Relaxed structures: HfMoCN

In HfMoCN, every N atom was replaced by O or P. Each began in the structure of HfMoCN, and the atoms and the lattice relaxed within its symmetry.

HfMoCN (P3m1), relaxed in PW91 (VASP):
{"group": "P3m1", "cell": {"a": 3.002, "c": 5.777}, "sites": [["C", "1b", "1/3", "2/3", 0.9807], ["Hf", "1c", "2/3", "1/3", 0.2507], ["Mo", "1c", "2/3", "1/3", 0.7526], ["N", "1b", "1/3", "2/3", 0.516]]}

HfMoCO (P3m1), relaxed in PBEsol (our DFT code):
{"group": "P3m1", "cell": {"a": 2.959, "c": 5.895}, "sites": [["C", "1b", "1/3", "2/3", 0.9798], ["Hf", "1c", "2/3", "1/3", 0.2474], ["Mo", "1c", "2/3", "1/3", 0.7624], ["O", "1b", "1/3", "2/3", 0.5103]]}

HfMoCO (P3m1), relaxed in PW91 (VASP):
{"group": "P3m1", "cell": {"a": 2.993, "c": 5.949}, "sites": [["C", "1b", "1/3", "2/3", 0.9805], ["Hf", "1c", "2/3", "1/3", 0.2478], ["Mo", "1c", "2/3", "1/3", 0.7648], ["O", "1b", "1/3", "2/3", 0.5069]]}

HfMoCO (P3m1), relaxed in r2SCAN (our DFT code):
{"group": "P3m1", "cell": {"a": 2.976, "c": 5.936}, "sites": [["C", "1b", "1/3", "2/3", 0.9793], ["Hf", "1c", "2/3", "1/3", 0.2469], ["Mo", "1c", "2/3", "1/3", 0.763], ["O", "1b", "1/3", "2/3", 0.5109]]}

HfMoCP (P3m1), relaxed in PBEsol (our DFT code):
{"group": "P3m1", "cell": {"a": 3.119, "c": 6.373}, "sites": [["C", "1b", "1/3", "2/3", 0.9818], ["Hf", "1c", "2/3", "1/3", 0.2173], ["Mo", "1c", "2/3", "1/3", 0.7778], ["P", "1b", "1/3", "2/3", 0.5231]]}

HfMoCP (P3m1), relaxed in PW91 (VASP):
{"group": "P3m1", "cell": {"a": 3.159, "c": 6.417}, "sites": [["C", "1b", "1/3", "2/3", 0.9821], ["Hf", "1c", "2/3", "1/3", 0.2167], ["Mo", "1c", "2/3", "1/3", 0.7775], ["P", "1b", "1/3", "2/3", 0.5237]]}

HfMoCP (P3m1), relaxed in r2SCAN (our DFT code):
{"group": "P3m1", "cell": {"a": 3.152, "c": 6.388}, "sites": [["C", "1b", "1/3", "2/3", 0.9823], ["Hf", "1c", "2/3", "1/3", 0.2168], ["Mo", "1c", "2/3", "1/3", 0.7768], ["P", "1b", "1/3", "2/3", 0.524]]}

HfMoCO (P3m1), held on the lattice of HfMoCN, relaxed in PBEsol (our DFT code):
{"group": "P3m1", "cell": {"a": 2.97, "c": 5.734}, "sites": [["C", "1b", "1/3", "2/3", 0.9818], ["Hf", "1c", "2/3", "1/3", 0.2487], ["Mo", "1c", "2/3", "1/3", 0.7614], ["O", "1b", "1/3", "2/3", 0.508]]}

HfMoCO (P3m1), held on the lattice of HfMoCN, relaxed in PW91 (VASP):
{"group": "P3m1", "cell": {"a": 3.002, "c": 5.778}, "sites": [["C", "1b", "1/3", "2/3", 0.9825], ["Hf", "1c", "2/3", "1/3", 0.249], ["Mo", "1c", "2/3", "1/3", 0.7635], ["O", "1b", "1/3", "2/3", 0.5051]]}

HfMoCO (P3m1), held on the lattice of HfMoCN, relaxed in r2SCAN (our DFT code):
{"group": "P3m1", "cell": {"a": 2.991, "c": 5.76}, "sites": [["C", "1b", "1/3", "2/3", 0.9817], ["Hf", "1c", "2/3", "1/3", 0.2481], ["Mo", "1c", "2/3", "1/3", 0.7619], ["O", "1b", "1/3", "2/3", 0.5084]]}
